Computed properties of MoRh5Ga4 (P4/mmm)

The starting structure is a calculated one from the Alexandria database (agm003644662).

Our DFT code relaxed the cell in r2SCAN, with our DFT code's soft PAW datasets, plane waves to 500 eV, Gaussian smearing of 0.1 eV. That geometry also served for the hybrid HSE06 (our DFT code). A copy was also relaxed with PBEsol (our DFT code).

Computing times, on virtual CPUs of a shared AMD EPYC server
Method | k-points | One run
r2SCAN (our DFT code) | 11×11×2 | 67 s on 1 CPU
r2SCAN (VASP) | 11×11×2 | not given
PBEsol (our DFT code) | 11×11×2 | 48 s on 1 CPU
r2SCAN+rVV10 (our DFT code) | 11×11×2 | 49 s on 1 CPU
HSE06 (our DFT code) | 10×10×2 | 2.5 min on 6 CPUs
One run is the wall time to compute the 10-atom cell from scratch, at fixed geometry with those k-points, plus any analysis of its bands, orbitals and charges, which differs between methods.

HSE06 tends to make a metal's bands too wide and its moments too large, so a GGA is often nearer to measurement. The density of states is a broadened average over interpolated bands, and can be 20% or more from the value at the Fermi level itself.

Property | Method and value
Formation energy (eV/atom) | r2SCAN gives −0.601, PBEsol gives −0.590
Volume per atom (Å³) | r2SCAN gives 13.71, PBEsol gives 13.58
Bulk modulus (GPa) | PBEsol gives 230
Density of states at E_F (states/eV per atom) | r2SCAN gives 0.44, HSE06 gives 0.33, PBEsol gives 0.45
Shear modulus (GPa) | PBEsol gives 80
Debye temperature from elasticity (K) | PBEsol gives 380

It has no band gap in r2SCAN. It has none in HSE06 either.

At 0 K, PBEsol finds no imaginary vibration at the zone centre, though the machine-learned potential PET-OMAD-S finds it unstable, with imaginary vibration in a supercell of 40 atoms (down to 75i cm⁻¹).

The crystal is tetragonal (P4/mmm). Its primitive cell in JSON:
{"lattice_angstrom": [[2.9, 0.0, 0.0], [0.0, 2.9, 0.0], [0.0, 0.0, 16.3026]], "species": ["Ga", "Ga", "Ga", "Ga", "Mo", "Rh", "Rh", "Rh", "Rh", "Rh"], "fractional": [[0.0, 0.0, 0.2089], [0.0, 0.0, 0.7911], [0.0, 0.0, 0.4031], [0.0, 0.0, 0.5969], [0.0, 0.0, 0.0], [0.5, 0.5, 0.5], [0.5, 0.5, 0.1126], [0.5, 0.5, 0.8874], [0.5, 0.5, 0.3068], [0.5, 0.5, 0.6932]]}